Relaxed structures: Ca2SnO4

In Ca2SnO4, one Sn atom in 4 was replaced by Be, Rh or Hf. All runs used one cell of 28 atoms, in which the atoms and the lattice relaxed.

Ca2SnO4 (Pbam), relaxed in LDA (SIESTA):
{"group": "Pbam", "cell": {"a": 5.704, "b": 9.473, "c": 3.266}, "sites": [["Ca", "4g", 0.0739, 0.3175, 0], ["O", "4g", 0.2304, 0.0498, 0], ["O", "4h", 0.1378, 0.8016, 0.5], ["Sn", "2b", 0, 0, 0.5]]}

Be substituting for Sn in Ca2SnO4 (Pbam), 1 in 4, spin-polarized, relaxed in HSE06 (our DFT code):
28
Lattice="0.0151 -0.0484 6.603 5.8075 0.1434 -3.2891 0.2011 9.4153 -0.0675" pbc="T T T"
O 5.216 1.614 -1.693
O 3.818 6.644 -1.666
O 1.278 0.504 -0.051
Ca 3.46 1.693 -0.07
O 4.273 4.253 -0.085
Ca 0.533 2.927 -0.032
O 1.683 5.242 0.008
Ca 5.467 6.677 -0.032
Ca 2.518 7.742 0.051
O 4.438 8.948 0.437
Be 0.368 0.268 1.29
O 5.129 1.98 1.607
O 2.225 2.838 1.61
Sn 3.025 4.671 1.611
O 3.797 6.502 1.617
O 0.845 8.199 1.776
O 4.512 8.94 2.893
Ca 0.505 2.886 3.217
O 1.707 5.22 3.235
Ca 5.446 6.547 3.234
Ca 3.503 1.722 3.277
O 4.305 4.254 3.302
Ca 2.594 7.686 3.264
O 1.427 0.43 3.45
O 2.218 2.867 4.894
Sn 2.994 4.735 4.918
O 0.956 7.506 4.939
Sn 0.033 -0.036 4.969

Be substituting for Sn in Ca2SnO4 (Pbam), 1 in 4, spin-polarized, relaxed in PBEsol (our DFT code):
28
Lattice="-0.0106 -0.028 6.605 5.7962 0.1257 -3.3123 0.1905 9.3149 -0.04" pbc="T T T"
O 5.193 1.523 -1.672
O 3.786 6.607 -1.678
Ca 3.415 1.663 -0.053
O 4.272 4.211 -0.087
O 1.279 0.504 -0.031
Ca 0.526 2.904 -0.013
O 1.66 5.184 0.008
Ca 5.443 6.581 -0.046
Ca 2.513 7.661 0.023
O 4.452 8.844 0.342
Be 0.29 0.146 1.24
O 5.06 1.996 1.611
O 2.193 2.791 1.617
Sn 3.009 4.632 1.62
O 3.777 6.486 1.63
O 0.785 7.96 1.684
O 4.546 8.867 3
Ca 0.504 2.838 3.24
O 1.664 5.161 3.235
Ca 2.546 7.681 3.247
Ca 3.467 1.71 3.293
O 4.282 4.201 3.324
Ca 5.423 6.553 3.276
O 1.451 0.549 3.524
Sn 0.019 -0.005 4.946
O 2.174 2.829 4.927
Sn 2.947 4.719 4.919
O 0.938 7.425 4.926

Be substituting for Sn in Ca2SnO4 (Pbam), 1 in 4, spin-polarized, relaxed in r2SCAN (our DFT code):
28
Lattice="0.0009 -0.0447 6.6135 5.8131 0.1351 -3.3068 0.1916 9.3808 -0.0631" pbc="T T T"
O 5.217 1.582 -1.696
O 3.805 6.63 -1.676
Ca 3.445 1.678 -0.075
O 4.276 4.237 -0.092
O 1.279 0.505 -0.046
Ca 0.527 2.924 -0.026
O 1.674 5.223 0.005
Ca 5.46 6.627 -0.04
Ca 2.519 7.711 0.034
O 4.454 8.906 0.375
Be 0.342 0.231 1.272
O 5.106 1.98 1.605
O 2.215 2.817 1.61
Sn 3.021 4.653 1.613
O 3.79 6.493 1.622
O 0.813 8.116 1.737
O 4.52 8.908 2.928
Ca 0.499 2.869 3.225
O 1.688 5.197 3.235
Ca 3.492 1.716 3.283
O 4.295 4.229 3.314
Ca 5.44 6.555 3.258
Ca 2.571 7.677 3.259
O 1.437 0.478 3.49
O 2.196 2.846 4.908
Sn 2.972 4.724 4.922
O 0.941 7.476 4.937
Sn 0.019 -0.029 4.97

Be substituting for Sn in Ca2SnO4 (Pbam), 1 in 4, spin-polarized, relaxed in HISS (our DFT code):
28
Lattice="0.0055 0.0006 6.6102 5.7909 0.1207 -3.3001 0.2047 9.346 0.0015" pbc="T T T"
O 5.244 1.527 -1.612
O 3.769 6.577 -1.645
O 4.258 4.228 -0.052
O 1.265 0.485 -0.046
Ca 3.435 1.74 -0.035
Ca 0.543 2.91 0.018
O 1.698 5.204 0.033
Ca 5.482 6.583 -0.036
Ca 2.481 7.636 0.045
O 4.503 8.884 0.288
Be 0.264 0.124 1.229
O 5.09 1.971 1.628
Sn 3.027 4.674 1.648
O 3.792 6.498 1.635
O 2.229 2.852 1.652
O 0.81 7.995 1.717
Sn 5.961 9.46 1.763
O 4.497 8.935 3.009
Ca 3.533 1.77 3.344
Ca 0.52 2.892 3.263
O 4.278 4.238 3.345
O 1.719 5.192 3.267
Ca 5.422 6.612 3.323
Ca 2.568 7.706 3.264
O 1.467 0.591 3.639
O 0.922 7.515 4.941
O 2.211 2.896 4.955
Sn 2.973 4.747 4.952

Rh substituting for Sn in Ca2SnO4 (Pbam), 1 in 4, spin-polarized, relaxed in HSE06 (our DFT code):
{"group": "C2/m", "cell": {"a": 11.44, "b": 6.487, "c": 9.67, "beta": 90.4}, "sites": [["Ca", "8j", 0.0358, 0.2513, 0.6844], ["Ca", "8j", 0.2135, 0.2502, 0.1792], ["O", "4i", 0.0662, 0.5, 0.1874], ["O", "4i", 0.0683, 0, 0.1928], ["O", "4i", 0.1832, 0, 0.6943], ["O", "4i", 0.1836, 0.5, 0.6929], ["O", "8j", 0.1101, 0.2569, 0.953], ["O", "8j", 0.1361, 0.2508, 0.452], ["Rh", "2b", 0, 0.5, 0], ["Sn", "2a", 0, 0, 0], ["Sn", "4i", 0.2494, 0, 0.4999]]}

Rh substituting for Sn in Ca2SnO4 (Pbam), 1 in 4, spin-polarized, relaxed in PBEsol (our DFT code):
{"group": "C2/m", "cell": {"a": 11.426, "b": 6.493, "c": 9.587, "beta": 90.38}, "sites": [["Ca", "8j", 0.0364, 0.252, 0.6847], ["Ca", "8j", 0.2129, 0.2507, 0.1791], ["O", "4i", 0.0671, 0.5, 0.1905], ["O", "4i", 0.0691, 0, 0.1957], ["O", "4i", 0.1823, 0, 0.6972], ["O", "4i", 0.1835, 0.5, 0.6957], ["O", "8j", 0.1106, 0.2581, 0.9518], ["O", "8j", 0.1348, 0.2513, 0.4511], ["Rh", "2b", 0, 0.5, 0], ["Sn", "2a", 0, 0, 0], ["Sn", "4i", 0.2491, 0, 0.4999]]}

Rh substituting for Sn in Ca2SnO4 (Pbam), 1 in 4, spin-polarized, relaxed in r2SCAN (our DFT code):
{"group": "C2/m", "cell": {"a": 11.459, "b": 6.507, "c": 9.641, "beta": 90.38}, "sites": [["Ca", "8j", 0.0361, 0.2513, 0.6844], ["Ca", "8j", 0.2132, 0.2502, 0.1793], ["O", "4i", 0.0668, 0.5, 0.1895], ["O", "4i", 0.0685, 0, 0.194], ["O", "4i", 0.183, 0, 0.6952], ["O", "4i", 0.1835, 0.5, 0.694], ["O", "8j", 0.1107, 0.2559, 0.9519], ["O", "8j", 0.1358, 0.2508, 0.4514], ["Rh", "2b", 0, 0.5, 0], ["Sn", "2a", 0, 0, 0], ["Sn", "4i", 0.2494, 0, 0.4999]]}

Rh substituting for Sn in Ca2SnO4 (Pbam), 1 in 4, spin-polarized, relaxed in HISS (our DFT code):
{"group": "C2/m", "cell": {"a": 11.395, "b": 6.45, "c": 9.639, "beta": 90.36}, "sites": [["Ca", "8j", 0.0353, 0.2513, 0.6841], ["Ca", "8j", 0.2142, 0.2502, 0.1792], ["O", "4i", 0.0664, 0.5, 0.1865], ["O", "4i", 0.0682, 0, 0.1916], ["O", "4i", 0.1831, 0, 0.6932], ["O", "4i", 0.1836, 0.5, 0.6918], ["O", "8j", 0.1095, 0.2569, 0.953], ["O", "8j", 0.1369, 0.2508, 0.452], ["Rh", "2b", 0, 0.5, 0], ["Sn", "2a", 0, 0, 0], ["Sn", "4i", 0.2494, 0, 0.5]]}

Hf substituting for Sn in Ca2SnO4 (Pbam), 1 in 4, relaxed in HSE06 (our DFT code):
{"group": "C2/m", "cell": {"a": 11.464, "b": 6.525, "c": 9.77, "beta": 90.23}, "sites": [["Ca", "8j", 0.0345, 0.2498, 0.3195], ["Ca", "8j", 0.2153, 0.2493, 0.8179], ["Hf", "2a", 0, 0, 0], ["O", "4i", 0.0671, 0.5, 0.8094], ["O", "4i", 0.0684, 0, 0.8058], ["O", "4i", 0.1818, 0.5, 0.3085], ["O", "4i", 0.1823, 0, 0.3085], ["O", "8j", 0.114, 0.2493, 0.0468], ["O", "8j", 0.1366, 0.2507, 0.547], ["Sn", "2b", 0, 0.5, 0], ["Sn", "4i", 0.2497, 0, 0.5004]]}

Hf substituting for Sn in Ca2SnO4 (Pbam), 1 in 4, relaxed in PBEsol (our DFT code):
{"group": "C2/m", "cell": {"a": 11.439, "b": 6.525, "c": 9.687, "beta": 90.19}, "sites": [["Ca", "8j", 0.0351, 0.2494, 0.319], ["Ca", "8j", 0.2146, 0.249, 0.8184], ["Hf", "2a", 0, 0, 0], ["O", "4i", 0.0676, 0.5, 0.807], ["O", "4i", 0.0685, 0, 0.8041], ["O", "4i", 0.1813, 0.5, 0.3054], ["O", "4i", 0.182, 0, 0.3058], ["O", "8j", 0.1149, 0.2476, 0.0473], ["O", "8j", 0.1352, 0.2508, 0.5478], ["Sn", "2b", 0, 0.5, 0], ["Sn", "4i", 0.2497, 0, 0.5006]]}

Hf substituting for Sn in Ca2SnO4 (Pbam), 1 in 4, relaxed in r2SCAN (our DFT code):
{"group": "C2/m", "cell": {"a": 11.477, "b": 6.535, "c": 9.74, "beta": 90.21}, "sites": [["Ca", "8j", 0.0347, 0.2497, 0.3193], ["Ca", "8j", 0.2151, 0.2493, 0.8181], ["Hf", "2a", 0, 0, 0], ["O", "4i", 0.0673, 0.5, 0.8085], ["O", "4i", 0.0684, 0, 0.8052], ["O", "4i", 0.1816, 0.5, 0.3074], ["O", "4i", 0.1821, 0, 0.3075], ["O", "8j", 0.1141, 0.2488, 0.0474], ["O", "8j", 0.1363, 0.2508, 0.5477], ["Sn", "2b", 0, 0.5, 0], ["Sn", "4i", 0.2497, 0, 0.5005]]}

Hf substituting for Sn in Ca2SnO4 (Pbam), 1 in 4, relaxed in HISS (our DFT code):
{"group": "C2/m", "cell": {"a": 11.42, "b": 6.495, "c": 9.737, "beta": 90.24}, "sites": [["Ca", "8j", 0.0341, 0.25, 0.3198], ["Ca", "8j", 0.2157, 0.2495, 0.8177], ["Hf", "2a", 0, 0, 0], ["O", "4i", 0.067, 0.5, 0.8102], ["O", "4i", 0.0685, 0, 0.8059], ["O", "4i", 0.1819, 0.5, 0.3096], ["O", "4i", 0.1822, 0, 0.3095], ["O", "8j", 0.1136, 0.2505, 0.0468], ["O", "8j", 0.1374, 0.2507, 0.5468], ["Sn", "2b", 0, 0.5, 0], ["Sn", "4i", 0.2497, 0, 0.5004]]}

Hf substituting for Sn in Ca2SnO4 (Pbam), 1 in 4, relaxed in LDA (SIESTA):
{"group": "C2/m", "cell": {"a": 11.381, "b": 6.52, "c": 9.493, "beta": 90.19}, "sites": [["Ca", "8j", 0.0363, 0.2492, 0.3181], ["Ca", "8j", 0.2135, 0.249, 0.818], ["Hf", "2a", 0, 0, 0], ["O", "4i", 0.0686, 0.5, 0.8033], ["O", "4i", 0.0687, 0, 0.8023], ["O", "4i", 0.1804, 0.5, 0.3013], ["O", "4i", 0.1812, 0, 0.302], ["O", "8j", 0.1147, 0.2453, 0.0486], ["O", "8j", 0.1346, 0.2508, 0.5493], ["Sn", "2b", 0, 0.5, 0], ["Sn", "4i", 0.2497, 0, 0.5008]]}
